Trigonal Sr2Ca2MgIn3 from first principles

This crystal was modelled from Sr4MgIn3 (R-3m) by replacing 50% of the Sr by Ca in an ordered pattern.

How was it computed?
Our DFT code relaxed the cell in r2SCAN, with our DFT code's soft PAW datasets, plane waves to 500 eV, Gaussian smearing of 0.1 eV. A copy was also relaxed with the hybrid HSE06 (our DFT code) and PBEsol (our DFT code).

Computing times, on virtual CPUs of a shared AMD EPYC server
Method | k-points | One run
r2SCAN (our DFT code) | 8×8×8 | 3.3 min on 1 CPU
PBEsol (our DFT code) | 8×8×8 | 2 min on 1 CPU
mBEEF (VASP) | 8×8×8 | not given
r2SCAN+SOC (our DFT code) | 8×8×8 | 2.1 min on 4 CPUs
HSE12s+SOC (our DFT code) | 7×7×7 | 9.2 min on 16 CPUs
HSE06 (our DFT code) | 7×7×7 | 2.2 min on 12 CPUs
One run is the wall time to compute the 8-atom cell from scratch, at fixed geometry with those k-points, plus any analysis of its bands, orbitals and charges, which differs between methods.

HSE06 tends to make a metal's bands too wide and its moments too large, so a GGA is often nearer to measurement. The density of states is a broadened average over interpolated bands, and can be 20% or more from the value at the Fermi level itself.

Where are the atoms?
The crystal is trigonal (R3m). Its primitive cell in POSCAR format:
Sr2Ca2MgIn3
1.0
-2.8068 4.8616 0
2.8068 4.8616 0
-2.8068 -1.6205 -9.1765
Mg Ca Sr In
1 2 2 3
Direct
0 0 0
0.1273 0.7455 0.6182
0.6224 0.7552 0.1328
0.8727 0.2546 0.3819
0.3776 0.2449 0.8673
0.5001 0.9998 0.4998
0.254 0.4921 0.2381
0.7461 0.5079 0.7618

What is known of its stability?
At 0 K, PBEsol finds no imaginary vibration at the zone centre, though the machine-learned potential PET-OMat-S finds a vibration that is very soft or unstable. Its r2SCAN energy of mixing from Sr4MgIn3 and Ca4MgIn3 in the R-3m structure is +9 meV/atom.

What does the calculation predict?
Formation energy (eV/atom): r2SCAN gives −0.448, HSE06 gives −0.386, PBEsol gives −0.394
Volume per atom (Å³): r2SCAN gives 31.30, HSE06 gives 31.68, PBEsol gives 30.10
Bulk modulus (GPa): r2SCAN gives 31, HSE06 gives 30, PBEsol gives 32
Density of states within 0.4 eV of E_F (states/eV per atom): r2SCAN gives 0.51, HSE06 gives 0.44, PBEsol gives 0.56

It has no band gap in r2SCAN. It has none in HSE12s+SOC or HSE06 either.